Computed properties of PdNiSn2 (P21/m)

PdNiSn2 was built from PdNiGe2 (P21/m; itself made from NiSi by substitution) by replacing Ge by Sn.

The geometry is from PBE (VASP, 500 eV cutoff) under symmetry constraints.

Computing times, on virtual CPUs of a shared server
Method | k-points | One run
PBE (VASP) | 7×11×6 | 2.8 min on 6 CPUs
r2SCAN (VASP) | 7×11×6 | 4.9 min on 16 CPUs
One run is the wall time to compute the 8-atom cell from scratch, at fixed geometry with those k-points, plus any analysis of its bands, orbitals and charges, which differs between methods.

The density of states is a broadened average over interpolated bands, and can be 20% or more from the value at the Fermi level itself. The properties listed below are for a state with no moment on Ni.

The crystal is monoclinic (P21/m). Its primitive cell in POSCAR format:
PdNiSn2
1.0
5.9844 0 -0.0101
0 3.9155 0
-0.0099 0 6.3745
Ni Sn Pd
2 4 2
Direct
0.5121 0.25 0.6973
0.4879 0.75 0.3027
0.7872 0.75 0.59
0.2128 0.25 0.41
0.3178 0.75 0.9011
0.6822 0.25 0.0989
0.0056 0.25 0.8067
0.9944 0.75 0.1933

Property | PBE
Formation energy (eV/atom) | −0.349
Volume per atom (Å³) | 18.67
Density of states at E_F (states/eV per atom) | 0.35

It has no band gap in PBE. Local-orbital LDA in the program SIESTA disagrees on the volume per atom, giving 17.23 Å³. The machine-learned potential SevenNet-l3i5 has no result, as it relaxes the crystal to another structure.